Relaxed structures: LuNbO4

In LuNbO4, every Lu atom was replaced by Ga, Y or In. Each began in the structure of LuNbO4, and the atoms and the lattice relaxed within its symmetry.

LuNbO4 (Cmcm), relaxed in r2SCAN+D3(BJ):
{"group": "Cmcm", "cell": {"a": 6.081, "b": 8.804, "c": 6.861}, "sites": [["Lu", "4a", 0, 0, 0], ["Nb", "4c", 0, 0.3648, 0.75], ["O", "8f", 0, 0.2458, 0.5363], ["O", "8g", 0.2357, 0.0197, 0.25]]}

GaNbO4 (Cmcm), relaxed in PBEsol:
{"group": "Cmcm", "cell": {"a": 5.756, "b": 8.623, "c": 6.06}, "sites": [["Ga", "4a", 0, 0, 0], ["Nb", "4c", 0, 0.3517, 0.75], ["O", "8f", 0, 0.2246, 0.5159], ["O", "8g", 0.2313, 0.0165, 0.25]]}

GaNbO4 (Cmcm), relaxed in r2SCAN+D3(BJ):
{"group": "Cmcm", "cell": {"a": 5.739, "b": 8.593, "c": 6.014}, "sites": [["Ga", "4a", 0, 0, 0], ["Nb", "4c", 0, 0.3519, 0.75], ["O", "8f", 0, 0.2249, 0.5136], ["O", "8g", 0.2315, 0.0148, 0.25]]}

YNbO4 (Cmcm), relaxed in PBEsol:
{"group": "Cmcm", "cell": {"a": 6.086, "b": 8.967, "c": 7.066}, "sites": [["Nb", "4c", 0, 0.3624, 0.75], ["O", "8f", 0, 0.245, 0.5427], ["O", "8g", 0.2369, 0.0239, 0.25], ["Y", "4a", 0, 0, 0]]}

YNbO4 (Cmcm), relaxed in r2SCAN+D3(BJ):
{"group": "Cmcm", "cell": {"a": 6.138, "b": 8.779, "c": 7.09}, "sites": [["Nb", "4c", 0, 0.3694, 0.75], ["O", "8f", 0, 0.2517, 0.5413], ["O", "8g", 0.2361, 0.018, 0.25], ["Y", "4a", 0, 0, 0]]}

InNbO4 (Cmcm), relaxed in r2SCAN+D3(BJ):
{"group": "Cmcm", "cell": {"a": 6.005, "b": 8.794, "c": 6.622}, "sites": [["In", "4a", 0, 0, 0], ["Nb", "4c", 0, 0.3585, 0.75], ["O", "8f", 0, 0.2393, 0.5293], ["O", "8g", 0.2373, 0.0196, 0.25]]}

GaNbO4 (Cmcm), held on the lattice of LuNbO4, relaxed in r2SCAN:
{"group": "Cmcm", "cell": {"a": 6.075, "b": 8.925, "c": 6.885}, "sites": [["Ga", "4a", 0, 0, 0], ["Nb", "4c", 0, 0.3383, 0.75], ["O", "8f", 0, 0.205, 0.5473], ["O", "8g", 0.2371, 0.0432, 0.25]]}

GaNbO4 (Cmcm), held on the lattice of LuNbO4, relaxed in PBEsol:
{"group": "Cmcm", "cell": {"a": 6.048, "b": 8.925, "c": 6.863}, "sites": [["Ga", "4a", 0, 0, 0], ["Nb", "4c", 0, 0.3389, 0.75], ["O", "8f", 0, 0.2064, 0.5469], ["O", "8g", 0.2356, 0.0427, 0.25]]}

GaNbO4 (Cmcm), held on the lattice of LuNbO4, relaxed in r2SCAN+D3(BJ):
{"group": "Cmcm", "cell": {"a": 6.082, "b": 8.804, "c": 6.861}, "sites": [["Ga", "4a", 0, 0, 0], ["Nb", "4c", 0, 0.3414, 0.75], ["O", "8f", 0, 0.2081, 0.5453], ["O", "8g", 0.2357, 0.04, 0.25]]}
